Crystal record: Hf2SiGeO8 (Cmmm)

Hf2SiGeO8 was derived from SnGeO4 (P2/m; itself made from SnO2 by substitution) by replacing 50% of the Ge by Si in an ordered pattern, then replacing Sn by Hf.

The geometry is from PBEsol (VASP, 520 eV cutoff) under symmetry constraints. Single-point runs followed with the hybrid HSE06@PBE (GPAW). Values from the machine-learned potential MACE-MPA-0 and r2SCAN (our DFT code) follow a separate relaxation.

Computing times, on virtual CPUs of a shared Intel Xeon (Granite Rapids) server
Method | k-points | One run
PBEsol (VASP) | 6×6×4 | not given
r2SCAN (our DFT code) | 6×6×4 | 60 s on 1 CPU
HSE06@PBE (GPAW) | 3×3×2 | not given
MACE-MPA-0 | n/a | under 1 s on 1 CPU
One run is the wall time to compute the 12-atom cell from scratch, at fixed geometry with those k-points, plus any analysis of its bands, orbitals and charges, which differs between methods.

Property | PBEsol | HSE06@PBE | MACE-MPA-0 | r2SCAN
Band gap (eV) | 1.58 | 3.47 | n/a | 2.24
Formation energy (eV/atom) | −2.855 | n/a | −2.888 | −2.921
Volume per atom (Å³) | 10.50 | n/a | 10.67 | 10.53
Bulk modulus (GPa) | 243 | n/a | 212 | 251
Harmonic-mean electron mass (m_e) | n/a | n/a | n/a | 0.438
Harmonic-mean hole mass (m_e) | n/a | n/a | n/a | 1.76
Shear modulus (GPa) | 126 | n/a | 116 | 133

In PBEsol the gap is direct in this ordered cell; the valence edge is mainly O p; the conduction edge is mainly Hf d and Ge s.

At 0 K, PBEsol finds no imaginary vibration at the zone centre, though MACE-MPA-0 finds it unstable, with imaginary vibration in a supercell of 48 atoms (down to 40i cm⁻¹).

Orthorhombic, Cmmm (No. 65), with a = 6.414 Å, b = 6.555 Å, c = 5.994 Å
O 8n (0, 0.318, 0.237), 4h (0.210, 0, 1/2), 4g (0.220, 0, 0)
Ge 2c (0, 1/2, 1/2)
Si 2b (0, 1/2, 0)
Hf 4k (0, 0, 0.246)

Hf has 6 O at 2.03 to 2.09 Å; Si has 6 O at 1.80 to 1.85 Å; Ge has 6 O at 1.86 to 1.98 Å.